RhSn4 (P4/nbm)

The starting structure is a calculated one from the Alexandria database (agm002235789).

Method
Our DFT code relaxed the cell in r2SCAN, with our DFT code's soft PAW datasets, plane waves to 500 eV, Gaussian smearing of 0.1 eV. That geometry also served for the hybrid HSE12 (our DFT code). A copy was also relaxed with PBEsol (our DFT code) and the machine-learned potential PET-OMat-S.

Computing times, on virtual CPUs of a shared AMD EPYC server
Method | k-points | One run
r2SCAN (our DFT code) | 5×5×5 | 48 s on 1 CPU
r2SCAN (GPAW) | 5×5×5 | not given
PBEsol (our DFT code) | 5×5×5 | 40 s on 1 CPU
MS0 (VASP) | 5×5×5 | not given
r2SCAN+SOC (our DFT code) | 5×5×5 | 54 s on 2 CPUs
HSE06 (our DFT code) | 5×5×5 | 48 s on 6 CPUs
HSE12 (our DFT code) | 5×5×5 | 48 s on 6 CPUs
PET-OMat-S | n/a | under 1 s on 1 CPU
One run is the wall time to compute the 10-atom cell from scratch, at fixed geometry with those k-points, plus any analysis of its bands, orbitals and charges, which differs between methods.

HSE12 tends to make a metal's bands too wide and its moments too large, so a GGA is often nearer to measurement. HSE12 is a refit of the screened hybrid HSE06, with more exact exchange. The density of states is a broadened average over interpolated bands, and can be 20% or more from the value at the Fermi level itself.

Properties
Property | r2SCAN | PBEsol | PET-OMat-S | HSE12
Formation energy (eV/atom) | −0.194 | −0.313 | −0.256 | n/a
Volume per atom (Å³) | 23.28 | 22.72 | 24.09 | n/a
Bulk modulus (GPa) | n/a | 75 | 54 | n/a
Density of states at E_F (states/eV per atom) | 0.34 | 0.38 | n/a | 0.26
Shear modulus (GPa) | n/a | 31 | 26 | n/a
Debye temperature from elasticity (K) | n/a | 227 | 206 | n/a

It has no band gap in r2SCAN, and the states at the Fermi level are mainly Sn p and Rh d. It has none in HSE06 or HSE12 either.

Experiment
A sample of this composition has been made, with a cell that fits P3121 (Nakamura, 2023).

Stability
At 0 K, PBEsol finds no imaginary vibration at the zone centre, though PET-OMat-S finds a vibration that is very soft or unstable.

Structure
The crystal is tetragonal (P4/nbm). Its primitive cell in POSCAR format:
RhSn4
1.0
6.3235 0 0
0 6.3235 0
0 0 5.8222
Rh Sn
2 8
Direct
0 0 0
0.5 0.5 0
0.8139 0.6861 0.2587
0.6861 0.8139 0.7413
0.3139 0.8139 0.2587
0.1861 0.6861 0.7413
0.1861 0.3139 0.2587
0.3139 0.1861 0.7413
0.6861 0.1861 0.2587
0.8139 0.3139 0.7413